Pb2Sn2S3Se (R3m)

The starting structure is that of PbS (Fm-3m), with 1/2 of the Pb replaced by Sn and 1/4 of the S replaced by Se in one ordered arrangement.

How was it computed?
VASP relaxed the cell in PBE, with PBE PAW potentials (S, Se, Sn_d, Pb_d), a 450 eV cutoff, Gaussian smearing of 0.02 eV. That geometry also served for the hybrid HSE06 (PySCF). A copy was also relaxed with the machine-learned potential PET-MAD-S 1.6.

Computing times, on virtual CPUs of a shared server
Method | k-points | One run
PBE (VASP) | 7×7×7 | not given
r2SCAN (VASP) | 7×7×7 | not given
HSE06 (PySCF) | 4×4×4 | 3.6 h on 1 CPU
PET-MAD-S 1.6 | n/a | under 1 s on 1 CPU
One run is the wall time to compute the 8-atom cell from scratch, at fixed geometry with those k-points, plus any analysis of its bands, orbitals and charges, which differs between methods.

Spin-orbit coupling is left out of the properties listed below, though the crystal holds Pb. The formation energy's elemental references include the S8 molecule. A review of the runs doubts the band gap from LDA (CP2K), as the k-points may have missed a band edge, or a crossing of bands.

Where are the atoms?
The crystal is trigonal (R3m). Its primitive cell in POSCAR format:
Pb2Sn2S3Se
1.0
0 3.6614 2.1139
0 -3.6614 2.1139
13.8554 1.2205 -2.1139
S Se Sn Pb
3 1 2 2
Direct
0.8722 0.7444 0.6166
0.1263 0.2526 0.379
0.3754 0.7508 0.1263
0.6215 0.2429 0.8644
0.2475 0.495 0.7425
0.5015 0.0029 0.5044
0.0025 0.0051 0.0076
0.7531 0.5062 0.2593

What does the calculation predict?
Band gap (eV): PBE gives 0.12, HSE06 gives 0.41
Formation energy (eV/atom): PBE gives −0.476, PET-MAD-S 1.6 gives −0.556
Volume per atom (Å³): PBE gives 26.81, PET-MAD-S 1.6 gives 26.43
Highest TO phonon at Γ (cm⁻¹): PET-MAD-S 1.6 gives 241

The PBE gap is so narrow that the bands may be crossed or inverted. Local-orbital LDA in the program CP2K disagrees on the volume per atom, giving 24.40 Å³.

What is known of its stability?
The polar vibrations of monochalcogenides of Ge, Sn or Pb are sensitive to the pseudopotential, the basis and, with a narrow gap or none, the k-mesh. Under one functional, two programs can differ on them by tens of cm⁻¹, and even on whether the cell is stable, so a difference between methods needn't come from the functional. At 0 K, local-orbital LDA in the program CP2K finds no imaginary vibration at the zone centre, though PET-MAD-S 1.6 finds it unstable, with imaginary vibration at the zone centre (down to 26i cm⁻¹).